Relaxed structures: SrRu2GeP

In SrRu2GeP, one Ru atom in 10 was replaced by Fe, Co or Pd. All runs used one cell of 25 atoms, in which the atoms and the lattice relaxed.

SrRu2GeP (I4mm), relaxed in PBEsol:
{"group": "I4mm", "cell": {"a": 4.146, "c": 10.347}, "sites": [["Ge", "2a", 0, 0, 0.3647], ["P", "2a", 0, 0, 0.6433], ["Ru", "4b", 0, 0.5, 0.2413], ["Sr", "2a", 0, 0, 0.9993]]}

SrRu2GeP (I4mm), relaxed in HSE06:
{"group": "I4mm", "cell": {"a": 4.173, "c": 10.453}, "sites": [["Ge", "2a", 0, 0, 0.3583], ["P", "2a", 0, 0, 0.6495], ["Ru", "4b", 0, 0.5, 0.2413], ["Sr", "2a", 0, 0, 0.9995]]}

Fe substituting for Ru in SrRu2GeP (I4mm), 1 in 10, relaxed in r2SCAN:
25
Lattice="2.0716 -6.2272 5.3284 -2.0716 6.2272 5.3284 -6.2143 -2.0756 -5.3284" pbc="T T T"
Ru -4.132 -2.083 -2.76
Ru -6.231 -0.001 -2.77
Sr -4.149 -4.149 0.003
Sr -4.141 0.003 0
P -2.074 -6.228 1.566
P -2.069 -2.075 1.566
P -6.14 2.075 1.596
P -2.146 2.077 1.596
Ru -2.071 -4.151 2.567
Ru -4.142 -2.065 2.589
Ru 0.017 -2.075 2.558
Ru -6.202 0.01 2.579
Ru -2.083 0.007 2.568
Fe -4.143 2.076 2.572
Ge -4.142 -4.155 3.832
Ge -0.001 -4.148 3.832
Ge 0 0 3.82
Ge -4.139 0.064 3.814
Ge -4.146 4.088 3.814
Sr -2.073 -2.079 5.328
Sr -2.065 2.073 5.331
P 0 0 6.913
Ru -0.012 -2.085 7.907
Ru -2.072 -0.01 7.917
Sr 0 0 10.649

Fe substituting for Ru in SrRu2GeP (I4mm), 1 in 10, relaxed in PBEsol:
25
Lattice="2.0609 -6.1948 5.1833 -2.0609 6.1948 5.1833 -6.1824 -2.0648 -5.1833" pbc="T T T"
Ru -4.111 -2.071 -2.686
Ru -6.199 -0.001 -2.694
Sr -4.128 -4.128 -0.003
Sr -4.119 0.003 -0.006
P -2.064 -6.195 1.479
P -2.058 -2.064 1.479
P -6.111 2.064 1.507
P -2.132 2.066 1.507
Ru -2.061 -4.13 2.496
Ru -4.121 -2.055 2.514
Ru 0.017 -2.064 2.489
Ru -6.171 0.009 2.506
Ru -2.071 0.006 2.498
Fe -4.122 2.065 2.498
Ge -4.121 -4.133 3.782
Ge -0.001 -4.127 3.782
Ge 0 0 3.773
Ge -4.119 0.062 3.764
Ge -4.125 4.068 3.764
Sr -2.064 -2.068 5.177
Sr -2.055 2.063 5.181
P 0 0 6.677
Ru -0.012 -2.074 7.689
Ru -2.062 -0.01 7.697
Sr 0 0 10.355

Fe substituting for Ru in SrRu2GeP (I4mm), 1 in 10, relaxed in HSE06:
25
Lattice="2.0774 -6.2388 5.2382 -2.0774 6.2388 5.2382 -6.2319 -2.0795 -5.2382" pbc="T T T"
Ru -4.149 -2.084 -2.712
Ru -6.248 0 -2.723
Sr -4.153 -4.157 -0.007
Sr -4.152 0.012 0.004
P -2.083 -6.241 1.563
P -2.072 -2.077 1.563
P -6.157 2.079 1.605
P -2.152 2.081 1.605
Ru -2.077 -4.159 2.521
Ru -4.153 -2.069 2.537
Ru 0.017 -2.079 2.515
Ru -6.225 0.006 2.532
Ru -2.083 0.005 2.526
Fe -4.155 2.08 2.527
Ge -4.154 -4.159 3.749
Ge -0.001 -4.159 3.749
Ge 0 0 3.745
Ge -4.151 0.067 3.724
Ge -4.158 4.092 3.724
Sr -2.08 -2.091 5.242
Sr -2.079 2.077 5.231
P 0 0 6.814
Ru -0.007 -2.086 7.77
Ru -2.079 -0.011 7.776
Sr 0 0 10.464

Co substituting for Ru in SrRu2GeP (I4mm), 1 in 10, relaxed in r2SCAN:
25
Lattice="2.0685 -6.2124 5.34 -2.0685 6.2124 5.34 -6.2055 -2.0708 -5.34" pbc="T T T"
Ru -4.116 -2.086 -2.766
Ru -6.218 -0.006 -2.775
Sr -4.137 -4.137 0.004
Sr -4.135 0.005 0.004
P -2.065 -6.211 1.571
P -2.072 -2.072 1.571
P -6.159 2.071 1.574
P -2.115 2.07 1.574
Ru -2.068 -4.142 2.58
Ru -4.142 -2.064 2.597
Ru 0.012 -2.064 2.565
Ru -6.187 0.021 2.583
Ru -2.089 0.016 2.574
Co -4.137 2.071 2.566
Ge -4.139 -4.15 3.845
Ge 0.002 -4.133 3.845
Ge 0 0 3.836
Ge -4.136 0.051 3.834
Ge -4.138 4.091 3.834
Sr -2.07 -2.076 5.344
Sr -2.069 2.066 5.344
P 0 0 6.92
Ru -0.018 -2.091 7.923
Ru -2.063 -0.007 7.937
Sr 0 0 10.675

Co substituting for Ru in SrRu2GeP (I4mm), 1 in 10, relaxed in PBEsol:
25
Lattice="2.0578 -6.1806 5.198 -2.0578 6.1806 5.198 -6.1733 -2.0602 -5.198" pbc="T T T"
Ru -4.097 -2.073 -2.694
Ru -6.185 -0.006 -2.702
Sr -4.116 -4.116 -0.002
Sr -4.113 0.006 -0.001
P -2.056 -6.18 1.483
P -2.06 -2.061 1.483
P -6.126 2.06 1.492
P -2.105 2.06 1.492
Ru -2.058 -4.12 2.508
Ru -4.12 -2.054 2.523
Ru 0.012 -2.054 2.496
Ru -6.157 0.018 2.513
Ru -2.077 0.013 2.504
Co -4.116 2.06 2.497
Ge -4.116 -4.128 3.797
Ge 0.001 -4.113 3.797
Ge 0 0 3.79
Ge -4.114 0.05 3.783
Ge -4.117 4.07 3.783
Sr -2.06 -2.066 5.197
Sr -2.057 2.056 5.197
P 0 0 6.69
Ru -0.017 -2.078 7.711
Ru -2.054 -0.006 7.721
Sr 0 0 10.386

Co substituting for Ru in SrRu2GeP (I4mm), 1 in 10, relaxed in HSE06:
25
Lattice="2.0711 -6.2172 5.2514 -2.0711 6.2172 5.2514 -6.2133 -2.0724 -5.2514" pbc="T T T"
Ru -4.122 -2.09 -2.719
Ru -6.222 -0.007 -2.724
Sr -4.135 -4.141 -0.001
Sr -4.14 0.011 0.004
P -2.069 -6.217 1.564
P -2.073 -2.073 1.564
P -6.18 2.073 1.563
P -2.104 2.072 1.563
Ru -2.071 -4.145 2.538
Ru -4.149 -2.068 2.546
Ru 0.008 -2.065 2.527
Ru -6.196 0.021 2.535
Ru -2.091 0.018 2.532
Co -4.142 2.072 2.517
Ge -4.146 -4.15 3.773
Ge 0.004 -4.139 3.773
Ge -4.142 0.043 3.757
Ge 0 0 3.771
Ge -4.142 4.102 3.757
Sr -2.073 -2.084 5.255
Sr -2.078 2.069 5.251
P 0 0 6.813
Ru -0.017 -2.094 7.786
Ru -2.064 -0.005 7.798
Sr 0 0 10.496

Pd substituting for Ru in SrRu2GeP (I4mm), 1 in 10, relaxed in r2SCAN:
25
Lattice="2.0811 -6.2163 5.3674 -2.0811 6.2163 5.3674 -6.2439 -2.0723 -5.3674" pbc="T T T"
Ru -4.142 -2.095 -2.773
Ru -6.219 -0.013 -2.769
Sr -4.143 -4.139 0
Sr -4.165 -0.001 0.01
Sr 0 0 0.006
P -6.349 2.076 1.517
P -1.976 2.068 1.517
P -2.063 -6.217 1.594
P -2.1 -2.071 1.594
Ru -2.081 -4.144 2.612
Ru -4.179 -2.085 2.594
Ru -0.025 -2.059 2.599
Ru -6.234 0.025 2.584
Ru -2.102 0.023 2.595
Pd -4.162 2.072 2.575
Ge -4.171 -4.155 3.867
Ge 0.008 -4.134 3.867
Ge -4.171 -0.057 3.89
Ge 0 0 3.879
Ge -4.154 4.2 3.89
Sr -2.079 -2.071 5.377
Sr -2.101 2.067 5.367
P 0 0 6.931
Ru -0.01 -2.097 7.952
Ru -2.065 0.013 7.961

Pd substituting for Ru in SrRu2GeP (I4mm), 1 in 10, relaxed in PBEsol:
25
Lattice="2.0704 -6.1865 5.2209 -2.0704 6.1865 5.2209 -6.2116 -2.0623 -5.2209" pbc="T T T"
Ru -4.121 -2.083 -2.7
Ru -6.188 -0.012 -2.7
Sr -4.126 -4.119 -0.005
Sr -4.144 0.002 0.003
Sr 0 0 0
P -6.304 2.065 1.438
P -1.978 2.059 1.438
P -2.053 -6.189 1.502
P -2.088 -2.06 1.502
Ru -2.071 -4.124 2.532
Ru -4.156 -2.074 2.521
Ru -0.023 -2.05 2.521
Ru -6.201 0.024 2.514
Ru -2.09 0.021 2.521
Pd -4.141 2.062 2.513
Ge -4.149 -4.135 3.811
Ge 0.007 -4.114 3.811
Ge -4.147 -0.054 3.84
Ge 0 0 3.822
Ge -4.135 4.178 3.84
Sr -2.067 -2.064 5.224
Sr -2.086 2.056 5.215
P 0 0 6.703
Ru -0.011 -2.086 7.735
Ru -2.056 0.012 7.742

Pd substituting for Ru in SrRu2GeP (I4mm), 1 in 10, relaxed in HSE06:
25
Lattice="2.0799 -6.2163 5.2918 -2.0799 6.2163 5.2918 -6.2401 -2.0722 -5.2918" pbc="T T T"
Ru -4.138 -2.098 -2.739
Ru -6.213 -0.013 -2.725
Sr -4.139 -4.139 0
Sr -4.163 -0.004 0.005
Sr 0 0 0.007
P -6.356 2.075 1.496
P -1.964 2.069 1.496
P -2.062 -6.215 1.594
P -2.098 -2.074 1.594
Ru -6.229 0.027 2.542
Pd -4.16 2.072 2.531
Ru -2.08 -4.144 2.582
Ru -4.178 -2.088 2.554
Ru -0.027 -2.059 2.566
Ru -2.102 0.026 2.553
Ge -4.172 -4.155 3.811
Ge 0.012 -4.134 3.811
Ge -4.169 -0.063 3.827
Ge 0 0 3.82
Ge -4.151 4.207 3.827
Sr -2.078 -2.068 5.297
Sr -2.101 2.067 5.292
P 0 0 6.84
Ru -0.011 -2.099 7.833
Ru -2.062 0.016 7.846
